Relaxed structures: InAlI4

One point defect at a time was put into InAlI4: Al-on-In antisite; I vacancy (site 4 of 6); I interstitial. The perfect cell has 24 atoms. Its lattice was held, and the atoms relaxed.

A neutral Al-on-In antisite in InAlI4 (P21/m), 24-atom cell, relaxed in r2SCAN+rVV10:
24
Lattice="7.0741 0 -0.008 0 11.6699 0 -1.259 0 11.9317" pbc="T T T"
Al 0.448 2.921 0.331
I 1.883 4.989 0.622
I 1.867 0.83 0.71
I 0.596 8.8 2.011
I 5.658 2.852 2.08
Al 0.343 0.471 3.418
In 0.299 5.759 3.577
I 3.893 6.631 3.984
I 3.948 10.86 4.046
I 2.323 2.878 4.314
Al 4.552 8.733 5.268
I -0.031 8.644 5.842
I 5.806 2.926 6.112
Al 1.227 2.887 6.649
I 3.441 8.711 7.591
I 1.873 0.786 7.921
I 1.924 4.992 7.887
In 5.499 11.422 8.304
In 5.586 6.074 8.363
I 5.213 2.89 9.948
I 0.182 8.754 9.895
I 3.951 6.66 11.321
I 3.936 10.822 11.276
Al 5.366 8.748 11.616

A neutral Al-on-In antisite in InAlI4 (P21/m), 24-atom cell, relaxed in rVV10:
24
Lattice="7.0686 0 0.0037 0 11.7072 0 -1.2383 0 11.9699" pbc="T T T"
Al 0.43 2.935 0.318
I 1.885 0.824 0.644
I 1.901 5.021 0.592
I 0.665 8.827 2.039
I 5.611 2.88 2.098
Al 0.334 0.27 3.416
In 0.277 5.688 3.612
I 3.895 6.643 3.959
I 3.956 10.926 3.995
I 2.375 2.881 4.345
Al 4.544 8.771 5.263
I -0.006 8.726 5.861
I 5.809 2.957 6.144
Al 1.268 2.907 6.699
I 3.411 8.759 7.608
I 1.897 0.784 8.011
I 1.952 5.041 7.967
In 5.536 11.494 8.34
In 5.604 6.069 8.399
I 0.238 8.8 9.935
I 5.138 2.917 9.977
I 3.938 6.687 11.407
I 3.922 10.885 11.371
Al 5.385 8.793 11.682

A neutral I vacancy (site 4 of 6) in InAlI4 (P21/m), 24-atom cell, spin-polarized, relaxed in r2SCAN+rVV10:
23
Lattice="7.0741 0 -0.008 0 11.6699 0 -1.259 0 11.9317" pbc="T T T"
Al 0.432 2.917 0.318
I 1.884 0.85 0.62
I 1.884 4.985 0.62
I 0.678 8.752 1.939
I 5.667 2.917 2.096
In 0.456 0.196 3.569
In 0.456 5.639 3.569
I 3.949 6.638 3.953
I 3.949 10.867 3.953
I 2.383 2.917 4.508
Al 4.558 8.752 5.224
I -0.026 8.752 5.79
Al 1.037 2.917 6.771
I 3.424 8.752 7.531
I 1.82 0.792 8.027
I 1.82 5.043 8.027
In 5.47 6.074 8.322
In 5.47 11.431 8.322
I 0.15 8.752 9.804
I 5.199 2.917 9.904
I 3.951 6.676 11.275
I 3.951 10.829 11.275
Al 5.384 8.752 11.572

A neutral I vacancy (site 4 of 6) in InAlI4 (P21/m), 24-atom cell, spin-polarized, relaxed in rVV10:
23
Lattice="7.0686 0 0.0037 0 11.7072 0 -1.2383 0 11.9699" pbc="T T T"
Al 0.422 2.927 0.285
I 1.899 0.839 0.573
I 1.899 5.014 0.573
I 0.751 8.78 1.973
I 5.62 2.927 2.1
In 0.428 0.19 3.595
In 0.428 5.664 3.595
I 3.967 6.634 3.926
I 3.967 10.927 3.926
I 2.441 2.927 4.54
Al 4.555 8.78 5.22
I 0.003 8.78 5.82
Al 1.054 2.927 6.823
I 3.393 8.78 7.546
I 1.839 0.769 8.108
I 1.839 5.085 8.108
In 5.496 6.083 8.349
In 5.496 11.477 8.349
I 5.145 2.927 9.904
I 0.204 8.78 9.854
I 3.937 6.686 11.37
I 3.937 10.874 11.37
Al 5.401 8.78 11.653

A neutral I interstitial in InAlI4 (P21/m), 24-atom cell, spin-polarized, relaxed in r2SCAN+rVV10:
25
Lattice="7.0741 0 -0.008 0 11.6699 0 -1.259 0 11.9317" pbc="T T T"
Al 0.517 2.979 0.441
I 1.98 5.021 0.633
I 1.988 0.919 0.82
I 0.781 8.737 2.081
I 5.686 2.883 2.19
In 6.722 11.547 2.717
In 0.303 5.466 3.687
I 4.038 10.554 3.813
I 3.775 6.54 4.018
I 2.572 2.972 4.656
Al 4.604 8.533 5.329
I 0.536 11.52 5.404
I -0.075 7.882 5.977
I 6.014 3.47 6.351
Al 1.435 3.171 6.928
I 3.508 9.028 7.575
I 2.177 5.301 8.124
In 5.719 0.08 8.168
I 1.873 1.293 8.612
In 5.77 6.068 8.659
I 0.249 8.979 9.965
I 5.146 2.978 10.141
I 3.966 6.811 11.539
I 4.033 10.934 11.511
Al 5.458 8.835 11.689

A neutral I interstitial in InAlI4 (P21/m), 24-atom cell, spin-polarized, relaxed in rVV10:
25
Lattice="7.0686 0 0.0037 0 11.7072 0 -1.2383 0 11.9699" pbc="T T T"
Al 0.528 3.011 0.403
I 2.01 5.078 0.564
I 2.036 0.941 0.79
I 0.859 8.744 2.098
I 5.636 2.932 2.163
In 6.718 11.617 2.755
In 0.294 5.499 3.67
I 3.972 10.638 3.882
I 3.798 6.548 3.986
I 2.622 2.942 4.642
Al 4.596 8.56 5.351
I 0.526 11.566 5.517
I -0.041 7.913 5.996
I 6.01 3.483 6.356
Al 1.462 3.149 6.943
I 3.484 9.019 7.64
I 2.223 5.315 8.146
In 5.623 0.041 8.273
I 1.894 1.273 8.69
In 5.806 6.079 8.703
I 0.31 9.031 9.992
I 5.111 2.986 10.153
I 3.964 6.813 11.611
I 4.028 10.963 11.587
Al 5.498 8.845 11.756
